Relaxed structures: Cu2ZnGeS4

Biaxial strain was applied to Cu2ZnGeS4 in the (100) plane. Positive strain is tensile. The atoms and the rest of the lattice relaxed, so that the only stress is the imposed one.

Cu2ZnGeS4 (Ama2), relaxed in PBEsol (VASP):
{"group": "Ama2", "cell": {"a": 7.665, "b": 7.43, "c": 10.397}, "sites": [["Cu", "4a", 0, 0, 0.9928], ["Cu", "4b", 0.25, 0.2628, 0.2466], ["Ge", "4a", 0, 0, 0.5056], ["S", "4b", 0.25, 0.0054, 0.372], ["S", "4b", 0.25, 0.4929, 0.3837], ["S", "8c", 0.0042, 0.2441, 0.1252], ["Zn", "4b", 0.25, 0.2245, 0.749]]}

Cu2ZnGeS4 (Ama2), -1.5% biaxial strain in the (100) plane, relaxed in r2SCAN (VASP):
{"group": "Ama2", "cell": {"a": 7.845, "b": 7.364, "c": 10.309}, "sites": [["Cu", "4a", 0, 0, 0.5095], ["Cu", "4b", 0.25, 0.264, 0.2552], ["Ge", "4a", 0, 0, 0.9977], ["S", "4b", 0.25, 0.0046, 0.124], ["S", "4b", 0.25, 0.4943, 0.1141], ["S", "8c", 0.0033, 0.2478, 0.3738], ["Zn", "4b", 0.25, 0.2267, 0.7518]]}

Cu2ZnGeS4 (Ama2), -1.5% biaxial strain in the (100) plane, relaxed in PBEsol (VASP):
{"group": "Ama2", "cell": {"a": 7.799, "b": 7.318, "c": 10.238}, "sites": [["Cu", "4a", 0, 0, 0.991], ["Cu", "4b", 0.25, 0.2635, 0.2447], ["Ge", "4a", 0, 0, 0.5023], ["S", "4b", 0.25, 0.0052, 0.3736], ["S", "4b", 0.25, 0.4931, 0.3866], ["S", "8c", 0.0043, 0.245, 0.1271], ["Zn", "4b", 0.25, 0.2256, 0.7476]]}

Cu2ZnGeS4 (Ama2), -0.75% biaxial strain in the (100) plane, relaxed in r2SCAN (VASP):
{"group": "Ama2", "cell": {"a": 7.779, "b": 7.42, "c": 10.387}, "sites": [["Cu", "4a", 0, 0, 0.9921], ["Cu", "4b", 0.25, 0.2634, 0.2454], ["Ge", "4a", 0, 0, 0.5032], ["S", "4b", 0.25, 0.0036, 0.3745], ["S", "4b", 0.25, 0.4926, 0.3854], ["S", "8c", 0.0031, 0.2484, 0.1252], ["Zn", "4b", 0.25, 0.2227, 0.7489]]}

Cu2ZnGeS4 (Ama2), -0.75% biaxial strain in the (100) plane, relaxed in PBEsol (VASP):
{"group": "Ama2", "cell": {"a": 7.734, "b": 7.374, "c": 10.316}, "sites": [["Cu", "4a", 0, 0, 0.9919], ["Cu", "4b", 0.25, 0.263, 0.2457], ["Ge", "4a", 0, 0, 0.504], ["S", "4b", 0.25, 0.0052, 0.3728], ["S", "4b", 0.25, 0.4929, 0.3852], ["S", "8c", 0.0042, 0.2446, 0.1261], ["Zn", "4b", 0.25, 0.225, 0.7483]]}

Cu2ZnGeS4 (Ama2), +0.75% biaxial strain in the (100) plane, relaxed in r2SCAN (VASP):
{"group": "Ama2", "cell": {"a": 7.655, "b": 7.532, "c": 10.544}, "sites": [["Cu", "4a", 0, 0, 0.9938], ["Cu", "4b", 0.25, 0.2639, 0.2476], ["Ge", "4a", 0, 0, 0.5058], ["S", "4b", 0.25, 0.0038, 0.3734], ["S", "4b", 0.25, 0.4931, 0.3832], ["S", "8c", 0.0032, 0.2483, 0.1235], ["Zn", "4b", 0.25, 0.2206, 0.7493]]}

Cu2ZnGeS4 (Ama2), +0.75% biaxial strain in the (100) plane, relaxed in PBEsol (VASP):
{"group": "Ama2", "cell": {"a": 7.601, "b": 7.485, "c": 10.471}, "sites": [["Cu", "4a", 0, 0, 0.9936], ["Cu", "4b", 0.25, 0.2624, 0.2475], ["Ge", "4a", 0, 0, 0.507], ["S", "4b", 0.25, 0.0055, 0.3713], ["S", "4b", 0.25, 0.4928, 0.3823], ["S", "8c", 0.0042, 0.2435, 0.1244], ["Zn", "4b", 0.25, 0.2243, 0.7496]]}

Cu2ZnGeS4 (Ama2), +1.5% biaxial strain in the (100) plane, relaxed in r2SCAN (VASP):
{"group": "Ama2", "cell": {"a": 7.595, "b": 7.588, "c": 10.623}, "sites": [["Cu", "4a", 0, 0, 0.506], ["Cu", "4b", 0.25, 0.2634, 0.2515], ["Ge", "4a", 0, 0, 0.9925], ["S", "4b", 0.25, 0.0042, 0.1265], ["S", "4b", 0.25, 0.4934, 0.1185], ["S", "8c", 0.0033, 0.2477, 0.3773], ["Zn", "4b", 0.25, 0.2209, 0.7505]]}

Cu2ZnGeS4 (Ama2), +1.5% biaxial strain in the (100) plane, relaxed in PBEsol (VASP):
{"group": "Ama2", "cell": {"a": 7.529, "b": 7.541, "c": 10.549}, "sites": [["Cu", "4a", 0, 0, 0.9942], ["Cu", "4b", 0.25, 0.2619, 0.2484], ["Ge", "4a", 0, 0, 0.5087], ["S", "4b", 0.25, 0.0056, 0.3704], ["S", "4b", 0.25, 0.4927, 0.3808], ["S", "8c", 0.0041, 0.2426, 0.1237], ["Zn", "4b", 0.25, 0.2243, 0.7503]]}

Cu2ZnGeS4 (Ama2), +1.5% biaxial strain in the (100) plane, other dimensions held, relaxed in r2SCAN (VASP):
{"group": "Ama2", "cell": {"a": 7.715, "b": 7.588, "c": 10.623}, "sites": [["Cu", "4a", 0, 0, 0.5071], ["Cu", "4b", 0.25, 0.2647, 0.2524], ["Ge", "4a", 0, 0, 0.9939], ["S", "4b", 0.25, 0.0042, 0.1255], ["S", "4b", 0.25, 0.4937, 0.1173], ["S", "8c", 0.0032, 0.2488, 0.3765], ["Zn", "4b", 0.25, 0.2211, 0.7508]]}

Cu2ZnGeS4 (Ama2), +1.5% biaxial strain in the (100) plane, other dimensions held, relaxed in PBEsol (VASP):
{"group": "Ama2", "cell": {"a": 7.669, "b": 7.541, "c": 10.549}, "sites": [["Cu", "4a", 0, 0, 0.9931], ["Cu", "4b", 0.25, 0.2631, 0.2474], ["Ge", "4a", 0, 0, 0.5069], ["S", "4b", 0.25, 0.0058, 0.372], ["S", "4b", 0.25, 0.4931, 0.3822], ["S", "8c", 0.0042, 0.2441, 0.1244], ["Zn", "4b", 0.25, 0.224, 0.7496]]}
